Relaxed structures: FeSe2

Films of FeSe2 with (010) faces were cut to different thicknesses. Each has the bulk's composition, and bare surfaces. The in-plane lattice was held at the bulk's, and all atoms relaxed.

The (010) surface of FeSe2 (Pnnm), 5.8 Å film, relaxed in PBE (VASP) (doubtful):
6
Lattice="3.6009 0 0 0 4.8051 0 0 0 17.4219" pbc="T T F"
Se 1.8 1.267 6.434
Fe 0 0.069 7.394
Se 1.8 3.469 7.982
Se 0 1.067 9.44
Fe 1.8 2.471 10.028
Se 0 3.67 10.987

The (010) surface of FeSe2 (Pnnm), 8.7 Å film, relaxed in PBE (VASP) (doubtful):
9
Lattice="3.6009 0 0 0 4.8051 0 0 0 20.3121" pbc="T T F"
Se 1.8 1.246 6.442
Fe 0 0.062 7.373
Se 1.8 3.434 7.984
Se 0 1.058 9.39
Fe 1.8 2.403 10.156
Se 0 3.747 10.922
Se 1.8 1.371 12.328
Fe 0 4.743 12.939
Se 1.8 3.559 13.87

The (010) surface of FeSe2 (Pnnm), 11.6 Å film, relaxed in PBE (VASP) (doubtful):
12
Lattice="3.6009 0 0 0 4.8051 0 0 0 23.2024" pbc="T T F"
Se 1.8 1.275 6.455
Fe 0 0.073 7.365
Se 1.8 3.451 7.981
Se 0 1.059 9.391
Fe 1.8 2.398 10.149
Se 0 3.758 10.923
Se 1.8 1.355 12.28
Fe 0 4.801 13.054
Se 1.8 3.461 13.811
Se 0 1.048 15.222
Fe 1.8 2.475 15.837
Se 0 3.677 16.748

The (010) surface of FeSe2 (Pnnm), 14.5 Å film, relaxed in PBE (VASP) (doubtful):
15
Lattice="3.6009 0 0 0 4.8051 0 0 0 26.0926" pbc="T T F"
Se 1.8 1.272 6.455
Fe 0 0.07 7.365
Se 1.8 3.448 7.98
Se 0 1.056 9.391
Fe 1.8 2.395 10.149
Se 0 3.753 10.922
Se 1.8 1.357 12.28
Fe 0 0 13.046
Se 1.8 3.448 13.813
Se 0 1.052 15.171
Fe 1.8 2.41 15.943
Se 0 3.749 16.702
Se 1.8 1.357 18.112
Fe 0 4.735 18.728
Se 1.8 3.533 19.638
